Co3NiFe8 (Pm-3m)

Co3NiFe8 was built from CoSi2 (Fm-3m) by replacing 25% of the Co by Ni in an ordered pattern, then replacing Si by Fe.

How was it computed?
We optimised the atoms and lattice with plane-wave PBEsol in our DFT code, keeping the symmetry. We then ran SCAN (VASP) and revPBE (Quantum ESPRESSO) on the result. For comparison we relaxed it with the machine-learned potential PET-OMat-S.

Computing times, on virtual CPUs of a shared Intel Xeon (Granite Rapids) server
Method | k-points | One run
PBEsol (our DFT code) | 6×6×6 | 2.5 min on 2 CPUs
revPBE (Quantum ESPRESSO) | 6×6×6 | not given
SCAN (VASP) | 6×6×6 | not given
PET-OMat-S | n/a | under 1 s on 1 CPU
One run is the wall time to compute the 12-atom cell from scratch, at fixed geometry with those k-points, plus any analysis of its bands, orbitals and charges, which differs between methods.

The density of states is a broadened average over interpolated bands, and can be 20% or more from the value at the Fermi level itself. The spins were started parallel, and another order may lie lower.

Where are the atoms?
{"space_group": "Pm-3m (No. 221)", "abc_angstrom": [5.385, 5.385, 5.385], "angles": [90, 90, 90], "sites": [["Fe", "8g", 0.2513, 0.2513, 0.2513], ["Ni", "1a", 0, 0, 0], ["Co", "3c", 0, 0.5, 0.5]]}

What is known of its stability?
At 0 K, PET-OMat-S finds no imaginary vibration at the zone centre. In PBEsol it is unstable against its elements.

What does the calculation predict?
Property | PBEsol | PET-OMat-S | SCAN | revPBE
Formation energy (eV/atom) | 0.552 | 0.485 | n/a | n/a
Spin moment per atom (μB) | 2.24 | n/a | 2.44 | 2.27
Volume per atom (Å³) | 13.02 | 13.62 | n/a | n/a
Bulk modulus (GPa) | 168 | 132 | n/a | n/a
Density of states within 0.4 eV of E_F (states/eV per atom) | 0.89 | n/a | 0.67 | 0.81
Shear modulus (GPa) | 22 | 18 | n/a | n/a

It has no band gap in PBEsol, and the states at the Fermi level are mainly Fe d.